Relaxed structures: AgInSe2

Films of AgInSe2 with (110) faces were cut to different thicknesses. Each has the bulk's composition, and bare surfaces. The in-plane lattice was held at the bulk's, and all atoms relaxed.

The (110) surface of AgInSe2 (I-42d), 4.3 Å film, relaxed in r2SCAN (VASP):
8
Lattice="7.3612 0.05 0 -2.2742 7.0012 0 0 0 15.1474" pbc="T T F"
Se 4.111 2.596 5.974
Se -0.989 6.037 6.605
In 3.372 0.449 7.106
Ag 6.089 3.283 7.405
Ag 2.408 3.258 7.742
In 7.053 0.474 8.042
Se 2.692 6.062 8.542
Se 0.43 2.571 9.173

The (110) surface of AgInSe2 (I-42d), 4.3 Å film, relaxed in PBEsol (VASP):
8
Lattice="7.3284 0 0 -2.3113 6.9544 0 0 0 15.1474" pbc="T T F"
Se 4.102 2.566 6.006
Se -1.056 5.942 6.621
In 3.325 0.426 7.136
Ag 6.074 3.237 7.405
Ag 2.409 3.237 7.742
In 6.989 0.426 8.012
Se 2.608 5.942 8.527
Se 0.438 2.566 9.141
